Relaxed structures: Ta2AgF12

In Ta2AgF12, a fraction x of the Ta atoms was replaced by Nb. Every composition used one cell of 15 atoms with 2 of these sites, and the atoms and the lattice relaxed.

Ta2AgF12 (P-1), relaxed in r2SCAN+D3(BJ) (VASP):
{"group": "P-1", "cell": {"a": 4.993, "b": 5.446, "c": 8.834, "alpha": 76.46, "beta": 88.4, "gamma": 65.12}, "sites": [["Ag", "1a", 0, 0, 0], ["F", "2i", 0.1711, 0.247, 0.2748], ["F", "2i", 0.1816, 0.2791, 0.6227], ["F", "2i", 0.2, 0.2776, 0.9241], ["F", "2i", 0.2859, 0.7395, 0.8655], ["F", "2i", 0.2947, 0.7503, 0.5449], ["F", "2i", 0.3522, 0.6927, 0.2246], ["Ta", "2i", 0.2319, 0.5249, 0.7212]]}

Ta2AgF12 (P-1), relaxed in rev-vdW-DF2 (VASP):
{"group": "P-1", "cell": {"a": 5.086, "b": 5.503, "c": 8.969, "alpha": 76.03, "beta": 87.87, "gamma": 64.79}, "sites": [["Ag", "1a", 0, 0, 0], ["F", "2i", 0.1684, 0.2521, 0.2724], ["F", "2i", 0.1848, 0.2794, 0.6256], ["F", "2i", 0.201, 0.2737, 0.9256], ["F", "2i", 0.2828, 0.7368, 0.8663], ["F", "2i", 0.291, 0.7506, 0.5483], ["F", "2i", 0.3564, 0.6949, 0.2241], ["Ta", "2i", 0.232, 0.5229, 0.7239]]}

TaNbAgF12 (P1), relaxed in rev-vdW-DF2 (VASP):
15
Lattice="5.0836 -0.0454 0.0482 2.408 4.9471 -0.0194 0.2948 2.3039 8.6736" pbc="T T T"
F 5.835 3.733 0.673
F 4.328 1.576 1.193
F 3.549 3.946 1.954
F 1.553 1.868 2.37
Ta 5.137 2.963 2.419
F 5.984 4.391 3.279
F 4.342 2.243 3.945
F 3.439 4.966 4.76
F 1.798 2.814 5.435
Nb 2.647 4.24 6.268
F 6.249 5.337 6.348
F 4.228 3.274 6.747
F 3.461 5.623 7.508
F 1.951 3.469 8.025
Ag 2.708 7.248 8.647

Nb2AgF12 (P-1), relaxed in rev-vdW-DF2 (VASP):
{"group": "P-1", "cell": {"a": 5.082, "b": 5.498, "c": 8.985, "alpha": 76.0, "beta": 87.64, "gamma": 64.47}, "sites": [["Ag", "1a", 0, 0, 0], ["F", "2i", 0.168, 0.2522, 0.2718], ["F", "2i", 0.1856, 0.2797, 0.6257], ["F", "2i", 0.2004, 0.2728, 0.9245], ["F", "2i", 0.2806, 0.7374, 0.8653], ["F", "2i", 0.2892, 0.7507, 0.5491], ["F", "2i", 0.3581, 0.6936, 0.2254], ["Nb", "2i", 0.2312, 0.5228, 0.7231]]}
